Relaxed structures: BiSb3Se4Te2

In BiSb3Se4Te2, every Sb atom was replaced by Sc or Ga. Each began in the structure of BiSb3Se4Te2, and the atoms and the lattice relaxed within its symmetry.

BiSb3Se4Te2 (Cm), relaxed in r2SCAN+rVV10 (our DFT code):
{"group": "Cm", "cell": {"a": 19.983, "b": 4.139, "c": 7.182, "beta": 96.87}, "sites": [["Bi", "2a", 0.0005, 0, 0.999], ["Sb", "2a", 0.182, 0.5, 0.8949], ["Sb", "2a", 0.187, 0, 0.3939], ["Sb", "2a", 0.4946, 0, 0.5011], ["Se", "2a", 0.0928, 0, 0.6974], ["Se", "2a", 0.0945, 0.5, 0.1977], ["Se", "2a", 0.2594, 0, 0.0872], ["Se", "2a", 0.2599, 0.5, 0.5853], ["Te", "2a", 0.407, 0, 0.7972], ["Te", "2a", 0.4074, 0.5, 0.3079]]}

BiSb3Se4Te2 (Cm), relaxed in vdW-DF2 (VASP):
{"group": "Cm", "cell": {"a": 20.774, "b": 4.344, "c": 7.592, "beta": 97.03}, "sites": [["Bi", "2a", 0.4984, 0.5, 0.003], ["Sb", "2a", 0.0104, 0.5, 0.4989], ["Sb", "2a", 0.3079, 0.5, 0.604], ["Sb", "2a", 0.3203, 0, 0.0983], ["Se", "2a", 0.2389, 0, 0.42], ["Se", "2a", 0.2409, 0.5, 0.9076], ["Se", "2a", 0.4057, 0, 0.8132], ["Se", "2a", 0.4072, 0.5, 0.2949], ["Te", "2a", 0.0925, 0.5, 0.2027], ["Te", "2a", 0.0926, 0, 0.6957]]}

BiSb3Se4Te2 (Cm), relaxed in LDA (CP2K):
{"group": "Cm", "cell": {"a": 19.087, "b": 4.12, "c": 7.142, "beta": 97.12}, "sites": [["Bi", "2a", 0.004, 0, 0.0022], ["Sb", "2a", 0.0059, 0.5, 0.5008], ["Sb", "2a", 0.3124, 0.5, 0.6046], ["Sb", "2a", 0.3144, 0, 0.1049], ["Se", "2a", 0.2336, 0.5, 0.9123], ["Se", "2a", 0.2339, 0, 0.4104], ["Se", "2a", 0.4053, 0, 0.7988], ["Se", "2a", 0.4065, 0.5, 0.305], ["Te", "2a", 0.0989, 0, 0.6941], ["Te", "2a", 0.0999, 0.5, 0.2052]]}

Sc3BiSe4Te2 (Cm), relaxed in rVV10 (our DFT code):
{"group": "Cm", "cell": {"a": 19.735, "b": 4.029, "c": 7.081, "beta": 96.37}, "sites": [["Bi", "2a", 0.0135, 0, 0.0041], ["Sc", "2a", 0.3147, 0.5, 0.6054], ["Sc", "2a", 0.3155, 0, 0.1035], ["Sc", "2a", 0.4875, 0, 0.5027], ["Se", "2a", 0.2493, 0, 0.4105], ["Se", "2a", 0.2499, 0.5, 0.9195], ["Se", "2a", 0.4004, 0, 0.784], ["Se", "2a", 0.4042, 0.5, 0.3127], ["Te", "2a", 0.0845, 0, 0.6642], ["Te", "2a", 0.0953, 0.5, 0.2316]]}

Sc3BiSe4Te2 (Cm), relaxed in vdW-DF2 (VASP):
{"group": "Cm", "cell": {"a": 20.486, "b": 4.122, "c": 7.255, "beta": 96.29}, "sites": [["Bi", "2a", 0.4876, 0.5, 0.9958], ["Sc", "2a", 0.0143, 0.5, 0.4964], ["Sc", "2a", 0.1837, 0, 0.3955], ["Sc", "2a", 0.184, 0.5, 0.8939], ["Se", "2a", 0.0955, 0, 0.6847], ["Se", "2a", 0.0996, 0.5, 0.2211], ["Se", "2a", 0.2448, 0, 0.0788], ["Se", "2a", 0.2467, 0.5, 0.5883], ["Te", "2a", 0.4088, 0, 0.7708], ["Te", "2a", 0.4202, 0.5, 0.3364]]}

Sc3BiSe4Te2 (Cm), relaxed in LDA (CP2K):
{"group": "Cm", "cell": {"a": 19.202, "b": 3.915, "c": 6.879, "beta": 96.35}, "sites": [["Bi", "2a", 0.4869, 0.5, 0.996], ["Sc", "2a", 0.0132, 0.5, 0.4983], ["Sc", "2a", 0.1834, 0.5, 0.8966], ["Sc", "2a", 0.1848, 0, 0.3938], ["Se", "2a", 0.0962, 0, 0.6891], ["Se", "2a", 0.0993, 0.5, 0.2133], ["Se", "2a", 0.2509, 0, 0.0809], ["Se", "2a", 0.2514, 0.5, 0.5895], ["Te", "2a", 0.4039, 0, 0.7671], ["Te", "2a", 0.4152, 0.5, 0.3371]]}

Ga3BiSe4Te2 (Cm), relaxed in rVV10 (our DFT code):
{"group": "Cm", "cell": {"a": 19.932, "b": 4.096, "c": 7.088, "beta": 94.29}, "sites": [["Bi", "2a", 0.0125, 0, 0.0768], ["Ga", "2a", 0.195, 0, 0.4881], ["Ga", "2a", 0.2104, 0.5, 0.9925], ["Ga", "2a", 0.4708, 0, 0.5272], ["Se", "2a", 0.0724, 0, 0.4811], ["Se", "2a", 0.0934, 0.5, 0.9016], ["Se", "2a", 0.2519, 0.5, 0.3425], ["Se", "2a", 0.2592, 0, 0.8266], ["Te", "2a", 0.4039, 0, 0.1907], ["Te", "2a", 0.4156, 0.5, 0.7114]]}

Ga3BiSe4Te2 (Cm), relaxed in LDA (CP2K):
{"group": "Cm", "cell": {"a": 19.289, "b": 3.977, "c": 6.911, "beta": 94.89}, "sites": [["Bi", "2a", 0.0077, 0, 0.0723], ["Ga", "2a", 0.1966, 0, 0.4904], ["Ga", "2a", 0.2085, 0.5, 0.9899], ["Ga", "2a", 0.4795, 0, 0.5351], ["Se", "2a", 0.0725, 0, 0.4783], ["Se", "2a", 0.09, 0.5, 0.8951], ["Se", "2a", 0.2519, 0.5, 0.3418], ["Se", "2a", 0.2598, 0, 0.8293], ["Te", "2a", 0.4036, 0, 0.2023], ["Te", "2a", 0.4151, 0.5, 0.7039]]}

Ga3BiSe4Te2 (Cm), held on the lattice of BiSb3Se4Te2, relaxed in r2SCAN+rVV10 (our DFT code):
{"group": "Cm", "cell": {"a": 19.977, "b": 4.139, "c": 7.182, "beta": 96.88}, "sites": [["Bi", "2a", 0.0197, 0, 0.03], ["Ga", "2a", 0.1869, 0.5, 0.8384], ["Ga", "2a", 0.2134, 0, 0.4518], ["Ga", "2a", 0.4625, 0, 0.4295], ["Se", "2a", 0.0695, 0.5, 0.3104], ["Se", "2a", 0.1251, 0, 0.6746], ["Se", "2a", 0.2006, 0, 0.1082], ["Se", "2a", 0.272, 0.5, 0.6016], ["Te", "2a", 0.3993, 0.5, 0.2424], ["Te", "2a", 0.436, 0, 0.775]]}

Ga3BiSe4Te2 (Cm), held on the lattice of BiSb3Se4Te2, relaxed in rVV10 (our DFT code):
{"group": "Cm", "cell": {"a": 19.796, "b": 4.237, "c": 7.345, "beta": 97.12}, "sites": [["Bi", "2a", 0.0203, 0, 0.0367], ["Ga", "2a", 0.1889, 0.5, 0.8302], ["Ga", "2a", 0.2181, 0, 0.447], ["Ga", "2a", 0.458, 0, 0.4343], ["Se", "2a", 0.0692, 0.5, 0.3184], ["Se", "2a", 0.1249, 0, 0.6664], ["Se", "2a", 0.1992, 0, 0.1037], ["Se", "2a", 0.2792, 0.5, 0.5977], ["Te", "2a", 0.394, 0.5, 0.2447], ["Te", "2a", 0.4334, 0, 0.7826]]}

Ga3BiSe4Te2 (Cm), held on the lattice of BiSb3Se4Te2, relaxed in vdW-DF2 (VASP):
{"group": "Cm", "cell": {"a": 20.767, "b": 4.344, "c": 7.59, "beta": 97.03}, "sites": [["Bi", "2a", 0.017, 0, 0.0412], ["Ga", "2a", 0.1897, 0.5, 0.824], ["Ga", "2a", 0.2183, 0, 0.4424], ["Ga", "2a", 0.4591, 0, 0.4388], ["Se", "2a", 0.0656, 0.5, 0.3174], ["Se", "2a", 0.1281, 0, 0.6648], ["Se", "2a", 0.1977, 0, 0.1067], ["Se", "2a", 0.2774, 0.5, 0.5913], ["Te", "2a", 0.3966, 0.5, 0.2516], ["Te", "2a", 0.4355, 0, 0.7836]]}

Ga3BiSe4Te2 (Cm), held on the lattice of BiSb3Se4Te2, relaxed in LDA (CP2K):
{"group": "Cm", "cell": {"a": 19.089, "b": 4.12, "c": 7.142, "beta": 97.15}, "sites": [["Bi", "2a", 0.0225, 0, 0.0388], ["Ga", "2a", 0.1868, 0.5, 0.8279], ["Ga", "2a", 0.2155, 0, 0.4435], ["Ga", "2a", 0.4606, 0, 0.4401], ["Se", "2a", 0.0729, 0.5, 0.3207], ["Se", "2a", 0.1226, 0, 0.6619], ["Se", "2a", 0.1984, 0, 0.0955], ["Se", "2a", 0.2775, 0.5, 0.5938], ["Te", "2a", 0.3955, 0.5, 0.2523], ["Te", "2a", 0.433, 0, 0.7871]]}
